Crystal record: Hf3Co3GeSi2 (P-62m)

This crystal was derived from Ti3Co3GeSi2 (P-62m; itself made from TiCoSi by substitution) by replacing Ti by Hf.

How was it computed?
Structure relaxed by PBE in the program GPAW. Relaxed separately: the machine-learned potential SevenNet-0.

Computing times, on virtual CPUs of a shared server
Method | k-points | One run
PBE (GPAW) | 6×6×8 | 2.1 min on 6 CPUs
SevenNet-0 | n/a | under 1 s on 1 CPU
One run is the wall time to compute the 9-atom cell from scratch, at fixed geometry with those k-points, plus any analysis of its bands, orbitals and charges, which differs between methods.

The density of states is a broadened average over interpolated bands, and can be 20% or more from the value at the Fermi level itself. The spins were started parallel, and another order may lie lower.

Where are the atoms?
data_Hf3Co3GeSi2
_symmetry_space_group_name_H-M 'P-62m'
_symmetry_Int_Tables_number 189
_cell_length_a 6.306
_cell_length_b 6.306
_cell_length_c 3.872
_cell_angle_alpha 90
_cell_angle_beta 90
_cell_angle_gamma 120
loop_
_atom_site_label
_atom_site_fract_x
_atom_site_fract_y
_atom_site_fract_z
Si1 0.3333 0.6667 0
Hf1 0 0.4328 0.5
Co1 0 0.7543 0
Ge1 0 0 0.5

What does the calculation predict?
Formation energy (eV/atom): PBE gives −0.728, SevenNet-0 gives −0.763
Spin moment per atom (μB): PBE gives 0.08
Volume per atom (Å³): PBE gives 14.82, SevenNet-0 gives 14.77
Bulk modulus (GPa): SevenNet-0 gives 167
Density of states at E_F (states/eV per atom): PBE gives 0.63

It has no band gap in PBE, and the states at the Fermi level are mainly Co d and Hf d.

What is known of its stability?
At 0 K, SevenNet-0 finds no imaginary vibration in a supercell of 72 atoms.